Trigonal K2NbBiO6 from first principles

K2NbBiO6 was derived from Na2NbBiO6 (R3; itself made from LiNbO3 by substitution) by replacing Na by K.

Method
PBEsol: plane-wave DFT (VASP), gave the structure
HSE06@PBE: hybrid DFT (GPAW), at the PBEsol geometry
MACE-MPA-0: machine-learned potential, relaxed for itself

Computing times, on virtual CPUs of a shared server
Method | k-points | One run
PBEsol (VASP) | 5×5×5 | not given
HSE06@PBE (GPAW) | 3×3×3 | 2.4 min on 4 CPUs
MACE-MPA-0 | n/a | under 1 s on 1 CPU
One run is the wall time to compute the 10-atom cell from scratch, at fixed geometry with those k-points, plus any analysis of its bands, orbitals and charges, which differs between methods.

Spin-orbit coupling is left out of the properties listed below, though the crystal holds Bi.

Properties
Method | Band gap (eV) | Formation energy (eV/atom) | Volume per atom (Å³) | Bulk modulus (GPa)
PBEsol | 1.30 | −1.904 | 16.17 | n/a
HSE06@PBE | 2.60 | n/a | n/a | n/a
MACE-MPA-0 | n/a | −1.939 | 16.90 | 58

In PBEsol the gap is indirect; the valence edge is mainly O p; the conduction edge is mainly O p and Bi s. mBJ in the program VASP has no result, as it failed a test of convergence.

Stability
At 0 K, MACE-MPA-0 finds no imaginary vibration in a supercell of 80 atoms.

Structure
Trigonal, R3 (No. 146, hexagonal axes), with a = 5.615 Å, c = 17.763 Å
O 9b (0.3040, 0.0623, 0.2331), 9b (0.3289, 0.2508, 0.1007)
K 3a (0, 0, 0.3617), 3a (0, 0, 0.6380)
Nb 3a (0, 0, 0.1563)
Bi 3a (0, 0, 0.8425)

K has 6 O at 2.63 to 2.87 Å; Nb has 6 O at 1.94 to 2.07 Å; Bi has 6 O at 2.10 to 2.17 Å.